Relaxed structures: Pb4SnS3Te2

In Pb4SnS3Te2, every Pb atom was replaced by Ge or Cd. Each began in the structure of Pb4SnS3Te2, and the atoms and the lattice relaxed within its symmetry.

Pb4SnS3Te2 (I4mm), relaxed in r2SCAN:
{"group": "I4mm", "cell": {"a": 4.376, "c": 31.013}, "sites": [["Pb", "2a", 0, 0, 0.0029], ["Pb", "2a", 0, 0, 0.4071], ["Pb", "2a", 0, 0, 0.5967], ["Pb", "2a", 0, 0, 0.8114], ["S", "2a", 0, 0, 0.0953], ["S", "2a", 0, 0, 0.4971], ["S", "2a", 0, 0, 0.9035], ["Sn", "2a", 0, 0, 0.1949], ["Te", "2a", 0, 0, 0.2943], ["Te", "2a", 0, 0, 0.6967]]}

Ge4SnS3Te2 (I4mm), unstable to distortion according to a learned potential, relaxed in r2SCAN:
{"group": "I4mm", "cell": {"a": 3.915, "c": 33.302}, "sites": [["Ge", "2a", 0, 0, 0.0003], ["Ge", "2a", 0, 0, 0.4171], ["Ge", "2a", 0, 0, 0.5786], ["Ge", "2a", 0, 0, 0.8384], ["S", "2a", 0, 0, 0.0728], ["S", "2a", 0, 0, 0.493], ["S", "2a", 0, 0, 0.9102], ["Sn", "2a", 0, 0, 0.2048], ["Te", "2a", 0, 0, 0.3202], ["Te", "2a", 0, 0, 0.6648]]}

Ge4SnS3Te2 (I4mm), unstable to distortion according to a learned potential, relaxed in PBE:
{"group": "I4mm", "cell": {"a": 3.984, "c": 32.412}, "sites": [["Ge", "2a", 0, 0, 0.0002], ["Ge", "2a", 0, 0, 0.4154], ["Ge", "2a", 0, 0, 0.5811], ["Ge", "2a", 0, 0, 0.8329], ["S", "2a", 0, 0, 0.0756], ["S", "2a", 0, 0, 0.4931], ["S", "2a", 0, 0, 0.9085], ["Sn", "2a", 0, 0, 0.2108], ["Te", "2a", 0, 0, 0.3117], ["Te", "2a", 0, 0, 0.6706]]}

Cd4SnS3Te2 (I4mm), unstable to distortion according to a learned potential, relaxed in r2SCAN:
{"group": "I4mm", "cell": {"a": 4.161, "c": 28.506}, "sites": [["Cd", "2a", 0, 0, 0.4085], ["Cd", "2a", 0, 0, 0.5902], ["Cd", "2a", 0, 0, 0.8162], ["Cd", "2a", 0, 0, 0.9994], ["S", "2a", 0, 0, 0.0916], ["S", "2a", 0, 0, 0.5004], ["S", "2a", 0, 0, 0.9097], ["Sn", "2a", 0, 0, 0.1854], ["Te", "2a", 0, 0, 0.305], ["Te", "2a", 0, 0, 0.6937]]}

Cd4SnS3Te2 (I4mm), unstable to distortion according to a learned potential, relaxed in PBE:
{"group": "I4mm", "cell": {"a": 4.193, "c": 28.716}, "sites": [["Cd", "2a", 0, 0, 0.4084], ["Cd", "2a", 0, 0, 0.5902], ["Cd", "2a", 0, 0, 0.8165], ["Cd", "2a", 0, 0, 0.9994], ["S", "2a", 0, 0, 0.0916], ["S", "2a", 0, 0, 0.5004], ["S", "2a", 0, 0, 0.9097], ["Sn", "2a", 0, 0, 0.1851], ["Te", "2a", 0, 0, 0.3047], ["Te", "2a", 0, 0, 0.6942]]}

Cd4SnS3Te2 (I4mm), held on the lattice of Pb4SnS3Te2, relaxed in r2SCAN:
{"group": "I4mm", "cell": {"a": 4.372, "c": 30.908}, "sites": [["Cd", "2a", 0, 0, 0.4169], ["Cd", "2a", 0, 0, 0.5816], ["Cd", "2a", 0, 0, 0.835], ["Cd", "2a", 0, 0, 0.9996], ["S", "2a", 0, 0, 0.0828], ["S", "2a", 0, 0, 0.5008], ["S", "2a", 0, 0, 0.9194], ["Sn", "2a", 0, 0, 0.1656], ["Te", "2a", 0, 0, 0.3245], ["Te", "2a", 0, 0, 0.6738]]}

Cd4SnS3Te2 (I4mm), held on the lattice of Pb4SnS3Te2, relaxed in PBE:
{"group": "I4mm", "cell": {"a": 4.396, "c": 31.066}, "sites": [["Cd", "2a", 0, 0, 0.4168], ["Cd", "2a", 0, 0, 0.5817], ["Cd", "2a", 0, 0, 0.8348], ["Cd", "2a", 0, 0, 0.9996], ["S", "2a", 0, 0, 0.0828], ["S", "2a", 0, 0, 0.5008], ["S", "2a", 0, 0, 0.9193], ["Sn", "2a", 0, 0, 0.1655], ["Te", "2a", 0, 0, 0.3245], ["Te", "2a", 0, 0, 0.6742]]}
